Relaxed structures: PtSSe

In a sheet of PtSSe, a fraction x of the S atoms was replaced by Te. Every composition used one cell of 9 atoms with 3 of these sites, and the atoms and the in-plane lattice relaxed.

A sheet of Pt3TeS2Se3, relaxed in PBEsol (VASP):
9
Lattice="-5.521 3.1875 0 0 -6.3751 0 0 0 15.6374" pbc="T T F"
Se -5.47 -3.158 6.547
Se -1.892 -3.158 6.547
Se -3.681 -0.059 6.547
Pt -0.047 -4.223 7.857
Pt -1.793 -1.035 7.857
Pt -3.681 2.071 7.857
S 0 -2.125 9.014
S -1.84 1.063 9.014
Te -3.681 -2.125 9.342

A sheet of Pt3Te2SSe3, relaxed in PBEsol (VASP):
9
Lattice="-5.6323 3.2518 0 0 -6.5036 0 0 0 15.702" pbc="T T F"
Se -1.822 -3.284 6.568
Se -0.056 -0.032 6.568
Se -3.755 0.064 6.568
Pt -3.755 -4.27 7.861
Pt -5.576 -1.117 7.861
Pt -1.934 -1.117 7.861
S -3.755 -2.168 8.979
Te 0 -2.168 9.306
Te -1.877 1.084 9.306

A sheet of PtTeSe, relaxed in PBEsol (VASP):
9
Lattice="-5.7606 3.3259 0 0 -6.6518 0 0 0 15.7666" pbc="T T F"
Se -1.92 -3.326 6.593
Se -3.84 0 6.593
Se 0 0 6.593
Pt 0 -4.435 7.867
Pt -1.92 -1.109 7.867
Pt -3.84 2.217 7.867
Te -3.84 -2.217 9.265
Te 0 -2.217 9.265
Te -1.92 1.109 9.265
